Relaxed structures: AlW3

In AlW3, every W atom was replaced by Nb or Re. Each began in the structure of AlW3, and the atoms and the lattice relaxed within its symmetry.

AlNb3 (Fm-3m), held on the lattice of AlW3, relaxed in PBEsol (VASP):
{"group": "Fm-3m", "cell": {"a": 6.265}, "sites": [["Al", "4a", 0, 0, 0], ["Nb", "4b", 0, 0, 0.5], ["Nb", "8c", 0.25, 0.25, 0.25]]}
